Ba3Lu4O9 (R32)

The starting structure is a calculated one from the Open Quantum Materials Database.

We optimised the atoms and lattice with plane-wave HSE06 in our DFT code, keeping the symmetry. We then ran the hybrid HISS+SOC (our DFT code) on the result. For comparison we relaxed it with r2SCAN (our DFT code).

Computing times, on virtual CPUs of a shared AMD EPYC server
Method | k-points | One run
HSE06 (our DFT code) | 5×5×5 | 1.7 min on 8 CPUs
r2SCAN (our DFT code) | 5×5×5 | 1.8 min on 1 CPU
MS0 (VASP) | 5×5×5 | not given
r2SCAN+D3(BJ)-ATM (our DFT code) | 5×5×5 | 1.9 min on 2 CPUs
HISS+SOC (our DFT code) | 3×3×3 | 6.1 min on 8 CPUs
One run is the wall time to compute the 16-atom cell from scratch, at fixed geometry with those k-points, plus any analysis of its bands, orbitals and charges, which differs between methods.

HISS is a doubly range-separated hybrid on PBE, with exact exchange only at middle range.

The crystal is trigonal (R32). Its primitive cell in POSCAR format:
Ba3Lu4O9
1.0
6.0069 0 0
-3.0035 -5.2022 0
0 3.4681 -8.3231
O Ba Lu
9 3 4
Direct
0.5554 0 0
0.4446 0.4446 0
0 0.5554 0
0.1147 0.6577 0.6686
0.5431 0.554 0.6686
0.0109 0.1256 0.6686
0.8853 0.8744 0.3314
0.4569 0.3423 0.3314
0.9891 0.446 0.3314
0 0 0
0.5825 0.1649 0.7474
0.4175 0.8351 0.2526
0.8432 0.6864 0.5296
0.1568 0.3136 0.4704
0.7182 0.4365 0.1547
0.2818 0.5635 0.8453

Lu has 6 O at 2.16 to 2.37 Å.

At 0 K, PBEsol in our DFT code finds a vibration that is very soft or unstable.

Property | HSE06 | r2SCAN | HISS+SOC
Band gap (eV) | 4.77 | 3.60 | 5.44
Formation energy (eV/atom) | −3.285 | −3.485 | n/a
Volume per atom (Å³) | 16.26 | 16.16 | n/a
Harmonic-mean electron mass (m_e) | n/a | 0.588 | n/a
Harmonic-mean hole mass (m_e) | n/a | 1.05 | n/a

In HSE06 the gap is direct.